Relaxed structures: NbSn2PtTe8

In NbSn2PtTe8, a fraction x of the Te atoms was replaced by Se. Every composition used one cell of 12 atoms with 8 of these sites, and the atoms and the lattice relaxed.

NbSn2PtTe8 (P2/m), unstable to distortion according to a learned potential, relaxed in r2SCAN+D3(BJ) (VASP):
{"group": "P2/m", "cell": {"a": 6.04, "b": 8.103, "c": 7.274, "beta": 90.21}, "sites": [["Nb", "1b", 0, 0.5, 0], ["Pt", "1a", 0, 0, 0], ["Sn", "2k", 0, 0.2497, 0.5], ["Te", "2m", 0.2605, 0, 0.3005], ["Te", "2n", 0.2787, 0.5, 0.3087], ["Te", "4o", 0.254, 0.2453, 0.8501]]}

NbSn2PtTe8 (P2/m), unstable to distortion according to a learned potential, relaxed in SCAN+rVV10 (VASP):
{"group": "P2/m", "cell": {"a": 5.836, "b": 8.124, "c": 7.358, "beta": 90.43}, "sites": [["Nb", "1b", 0, 0.5, 0], ["Pt", "1a", 0, 0, 0], ["Sn", "2k", 0, 0.2528, 0.5], ["Te", "2m", 0.2609, 0, 0.2969], ["Te", "2n", 0.2907, 0.5, 0.3008], ["Te", "4o", 0.2588, 0.2443, 0.8529]]}

NbSn2PtTe7Se (Pm), unstable to distortion according to a learned potential, relaxed in rev-vdW-DF2 (VASP):
{"group": "Pm", "cell": {"a": 5.872, "b": 8.053, "c": 7.334, "beta": 90.55}, "sites": [["Nb", "1b", 0.011, 0.5, 0.0085], ["Pt", "1a", 0.01, 0, 0.9963], ["Se", "1a", 0.7576, 0, 0.7078], ["Sn", "2c", 0.9774, 0.2425, 0.5046], ["Te", "1a", 0.2661, 0, 0.3], ["Te", "1b", 0.287, 0.5, 0.3065], ["Te", "1b", 0.7045, 0.5, 0.7015], ["Te", "2c", 0.269, 0.2493, 0.8441], ["Te", "2c", 0.7355, 0.2438, 0.141]]}

NbSn2PtTe7Se (Pm), unstable to distortion according to a learned potential, relaxed in SCAN+rVV10 (VASP):
{"group": "Pm", "cell": {"a": 5.988, "b": 7.982, "c": 7.234, "beta": 90.23}, "sites": [["Nb", "1b", 0.0167, 0.5, 0.988], ["Pt", "1a", 0.0123, 0, 0.0035], ["Se", "1a", 0.7681, 0, 0.289], ["Sn", "2c", 0.9729, 0.2444, 0.4966], ["Te", "1a", 0.2527, 0, 0.7019], ["Te", "1b", 0.2821, 0.5, 0.6895], ["Te", "1b", 0.711, 0.5, 0.2969], ["Te", "2c", 0.2624, 0.2469, 0.1592], ["Te", "2c", 0.7433, 0.2403, 0.8598]]}

NbSn2PtTe4Se4 (P2/m), unstable to distortion according to a learned potential, relaxed in rev-vdW-DF2 (VASP):
{"group": "P2/m", "cell": {"a": 5.819, "b": 7.94, "c": 7.027, "beta": 91.99}, "sites": [["Nb", "1b", 0, 0.5, 0], ["Pt", "1a", 0, 0, 0], ["Se", "2m", 0.2389, 0, 0.7072], ["Se", "2n", 0.2551, 0.5, 0.7042], ["Sn", "2k", 0, 0.2472, 0.5], ["Te", "4o", 0.282, 0.2456, 0.1575]]}

NbSn2PtTe4Se4 (P2/m), unstable to distortion according to a learned potential, relaxed in SCAN+rVV10 (VASP):
{"group": "P2/m", "cell": {"a": 6.091, "b": 7.836, "c": 6.889, "beta": 92.03}, "sites": [["Nb", "1b", 0, 0.5, 0], ["Pt", "1a", 0, 0, 0], ["Se", "2m", 0.2257, 0, 0.7067], ["Se", "2n", 0.2443, 0.5, 0.6977], ["Sn", "2k", 0, 0.2487, 0.5], ["Te", "4o", 0.2688, 0.2414, 0.158]]}

NbSn2PtTe2Se6 (P-1), unstable to distortion according to a learned potential, relaxed in rev-vdW-DF2 (VASP):
{"group": "P-1", "cell": {"a": 5.88, "b": 6.842, "c": 7.72, "alpha": 89.66, "beta": 88.4, "gamma": 89.79}, "sites": [["Nb", "1b", 0, 0, 0.5], ["Pt", "1a", 0, 0, 0], ["Se", "2i", 0.2408, 0.1465, 0.2406], ["Se", "2i", 0.2481, 0.6981, 0.9957], ["Se", "2i", 0.2597, 0.6896, 0.4896], ["Sn", "2i", 0.0008, 0.5052, 0.7536], ["Te", "2i", 0.2901, 0.1534, 0.7489]]}

NbSn2PtSe8 (P2/m), unstable to distortion according to a learned potential, relaxed in r2SCAN+D3(BJ) (VASP):
{"group": "P2/m", "cell": {"a": 6.021, "b": 7.474, "c": 6.594, "beta": 90.09}, "sites": [["Nb", "1b", 0, 0.5, 0], ["Pt", "1a", 0, 0, 0], ["Se", "2m", 0.2463, 0, 0.3072], ["Se", "2n", 0.2583, 0.5, 0.3207], ["Se", "4o", 0.2436, 0.2442, 0.8473], ["Sn", "2k", 0, 0.2478, 0.5]]}

NbSn2PtSe8 (P2/m), unstable to distortion according to a learned potential, relaxed in SCAN+rVV10 (VASP):
{"group": "P2/m", "cell": {"a": 6.051, "b": 7.469, "c": 6.604, "beta": 90.03}, "sites": [["Nb", "1b", 0, 0.5, 0], ["Pt", "1a", 0, 0, 0], ["Se", "2m", 0.2439, 0, 0.3034], ["Se", "2n", 0.2578, 0.5, 0.3194], ["Se", "4o", 0.2411, 0.2425, 0.8481], ["Sn", "2k", 0, 0.2477, 0.5]]}
